Relaxed structures: In2TeSe

Biaxial strain was applied to In2TeSe in the (0001) plane. Positive strain is tensile. Indices refer to the conventional cell of the ordered crystal (P-6m2). The atoms and the rest of the lattice relaxed, so that the only stress is the imposed one.

In2TeSe (P-6m2), relaxed in rev-vdW-DF2 (VASP):
{"group": "P-6m2", "cell": {"a": 4.208, "c": 34.603}, "sites": [["In", "2g", 0, 0, 0.0404], ["In", "2g", 0, 0, 0.4593], ["In", "2i", "2/3", "1/3", 0.2093], ["In", "2i", "2/3", "1/3", 0.2905], ["Se", "2g", 0, 0, 0.1744], ["Se", "2i", "2/3", "1/3", 0.4244], ["Te", "2g", 0, 0, 0.333], ["Te", "2i", "2/3", "1/3", 0.0829]]}

In2TeSe (P-6m2), relaxed in LDA (CP2K):
{"group": "P-6m2", "cell": {"a": 4.132, "c": 33.991}, "sites": [["In", "2g", 0, 0, 0.0403], ["In", "2g", 0, 0, 0.4594], ["In", "2i", "2/3", "1/3", 0.2095], ["In", "2i", "2/3", "1/3", 0.2904], ["Se", "2g", 0, 0, 0.1745], ["Se", "2i", "2/3", "1/3", 0.4244], ["Te", "2g", 0, 0, 0.3332], ["Te", "2i", "2/3", "1/3", 0.083]]}

In2TeSe (P-6m2), +1.5% biaxial strain in the (0001) plane, relaxed in r2SCAN+D3(BJ) (VASP):
{"group": "P-6m2", "cell": {"a": 4.235, "c": 34.473}, "sites": [["In", "2g", 0, 0, 0.0403], ["In", "2g", 0, 0, 0.4594], ["In", "2i", "2/3", "1/3", 0.2096], ["In", "2i", "2/3", "1/3", 0.2904], ["Se", "2g", 0, 0, 0.1763], ["Se", "2i", "2/3", "1/3", 0.4262], ["Te", "2g", 0, 0, 0.3316], ["Te", "2i", "2/3", "1/3", 0.0814]]}

In2TeSe (P-6m2), +1.5% biaxial strain in the (0001) plane, relaxed in rev-vdW-DF2 (VASP):
{"group": "P-6m2", "cell": {"a": 4.271, "c": 34.237}, "sites": [["In", "2g", 0, 0, 0.0409], ["In", "2g", 0, 0, 0.4588], ["In", "2i", "2/3", "1/3", 0.2089], ["In", "2i", "2/3", "1/3", 0.291], ["Se", "2g", 0, 0, 0.1747], ["Se", "2i", "2/3", "1/3", 0.4247], ["Te", "2g", 0, 0, 0.333], ["Te", "2i", "2/3", "1/3", 0.0829]]}

In2TeSe (P-6m2), +1.5% biaxial strain in the (0001) plane, relaxed in LDA (CP2K):
{"group": "P-6m2", "cell": {"a": 4.194, "c": 33.613}, "sites": [["In", "2g", 0, 0, 0.0408], ["In", "2g", 0, 0, 0.4589], ["In", "2i", "2/3", "1/3", 0.209], ["In", "2i", "2/3", "1/3", 0.2909], ["Se", "2g", 0, 0, 0.1746], ["Se", "2i", "2/3", "1/3", 0.4246], ["Te", "2g", 0, 0, 0.3331], ["Te", "2i", "2/3", "1/3", 0.083]]}

In2TeSe (P-6m2), +3% biaxial strain in the (0001) plane, relaxed in r2SCAN+D3(BJ) (VASP):
{"group": "P-6m2", "cell": {"a": 4.297, "c": 34.002}, "sites": [["In", "2g", 0, 0, 0.0409], ["In", "2g", 0, 0, 0.4588], ["In", "2i", "2/3", "1/3", 0.209], ["In", "2i", "2/3", "1/3", 0.2911], ["Se", "2g", 0, 0, 0.1765], ["Se", "2i", "2/3", "1/3", 0.4264], ["Te", "2g", 0, 0, 0.3318], ["Te", "2i", "2/3", "1/3", 0.0816]]}

In2TeSe (P-6m2), +3% biaxial strain in the (0001) plane, relaxed in rev-vdW-DF2 (VASP):
{"group": "P-6m2", "cell": {"a": 4.334, "c": 33.867}, "sites": [["In", "2g", 0, 0, 0.0414], ["In", "2g", 0, 0, 0.4582], ["In", "2i", "2/3", "1/3", 0.2084], ["In", "2i", "2/3", "1/3", 0.2916], ["Se", "2g", 0, 0, 0.175], ["Se", "2i", "2/3", "1/3", 0.4249], ["Te", "2g", 0, 0, 0.333], ["Te", "2i", "2/3", "1/3", 0.0829]]}

In2TeSe (P-6m2), +3% biaxial strain in the (0001) plane, relaxed in LDA (CP2K):
{"group": "P-6m2", "cell": {"a": 4.256, "c": 33.216}, "sites": [["In", "2g", 0, 0, 0.0413], ["In", "2g", 0, 0, 0.4583], ["In", "2i", "2/3", "1/3", 0.2084], ["In", "2i", "2/3", "1/3", 0.2914], ["Se", "2g", 0, 0, 0.1748], ["Se", "2i", "2/3", "1/3", 0.4248], ["Te", "2g", 0, 0, 0.333], ["Te", "2i", "2/3", "1/3", 0.083]]}

In2TeSe (P-6m2), +4.5% biaxial strain in the (0001) plane, relaxed in r2SCAN+D3(BJ) (VASP):
{"group": "P-6m2", "cell": {"a": 4.36, "c": 33.639}, "sites": [["In", "2g", 0, 0, 0.0414], ["In", "2g", 0, 0, 0.4583], ["In", "2i", "2/3", "1/3", 0.2084], ["In", "2i", "2/3", "1/3", 0.2916], ["Se", "2g", 0, 0, 0.1768], ["Se", "2i", "2/3", "1/3", 0.4267], ["Te", "2g", 0, 0, 0.3316], ["Te", "2i", "2/3", "1/3", 0.0815]]}

In2TeSe (P-6m2), +4.5% biaxial strain in the (0001) plane, relaxed in rev-vdW-DF2 (VASP):
{"group": "P-6m2", "cell": {"a": 4.397, "c": 33.46}, "sites": [["In", "2g", 0, 0, 0.042], ["In", "2g", 0, 0, 0.4576], ["In", "2i", "2/3", "1/3", 0.2078], ["In", "2i", "2/3", "1/3", 0.2921], ["Se", "2g", 0, 0, 0.1751], ["Se", "2i", "2/3", "1/3", 0.4251], ["Te", "2g", 0, 0, 0.3329], ["Te", "2i", "2/3", "1/3", 0.0829]]}

In2TeSe (P-6m2), +4.5% biaxial strain in the (0001) plane, relaxed in LDA (CP2K):
{"group": "P-6m2", "cell": {"a": 4.318, "c": 32.795}, "sites": [["In", "2g", 0, 0, 0.042], ["In", "2g", 0, 0, 0.4577], ["In", "2i", "2/3", "1/3", 0.2078], ["In", "2i", "2/3", "1/3", 0.2921], ["Se", "2g", 0, 0, 0.175], ["Se", "2i", "2/3", "1/3", 0.425], ["Te", "2g", 0, 0, 0.3332], ["Te", "2i", "2/3", "1/3", 0.0831]]}

In2TeSe (P-6m2), +4.5% biaxial strain in the (0001) plane, other dimensions held, relaxed in r2SCAN+D3(BJ) (VASP):
{"group": "P-6m2", "cell": {"a": 4.36, "c": 34.832}, "sites": [["In", "2g", 0, 0, 0.0402], ["In", "2g", 0, 0, 0.4595], ["In", "2i", "2/3", "1/3", 0.2097], ["In", "2i", "2/3", "1/3", 0.2904], ["Se", "2g", 0, 0, 0.1787], ["Se", "2i", "2/3", "1/3", 0.4286], ["Te", "2g", 0, 0, 0.3294], ["Te", "2i", "2/3", "1/3", 0.0792]]}

In2TeSe (P-6m2), +4.5% biaxial strain in the (0001) plane, other dimensions held, relaxed in rev-vdW-DF2 (VASP):
{"group": "P-6m2", "cell": {"a": 4.397, "c": 34.601}, "sites": [["In", "2g", 0, 0, 0.0408], ["In", "2g", 0, 0, 0.4588], ["In", "2i", "2/3", "1/3", 0.2092], ["In", "2i", "2/3", "1/3", 0.2912], ["Se", "2g", 0, 0, 0.1772], ["Se", "2i", "2/3", "1/3", 0.4269], ["Te", "2g", 0, 0, 0.331], ["Te", "2i", "2/3", "1/3", 0.0807]]}

In2TeSe (P-6m2), +4.5% biaxial strain in the (0001) plane, other dimensions held, relaxed in LDA (CP2K):
{"group": "P-6m2", "cell": {"a": 4.318, "c": 33.993}, "sites": [["In", "2g", 0, 0, 0.0407], ["In", "2g", 0, 0, 0.459], ["In", "2i", "2/3", "1/3", 0.2094], ["In", "2i", "2/3", "1/3", 0.2911], ["Se", "2g", 0, 0, 0.1773], ["Se", "2i", "2/3", "1/3", 0.427], ["Te", "2g", 0, 0, 0.3311], ["Te", "2i", "2/3", "1/3", 0.0807]]}
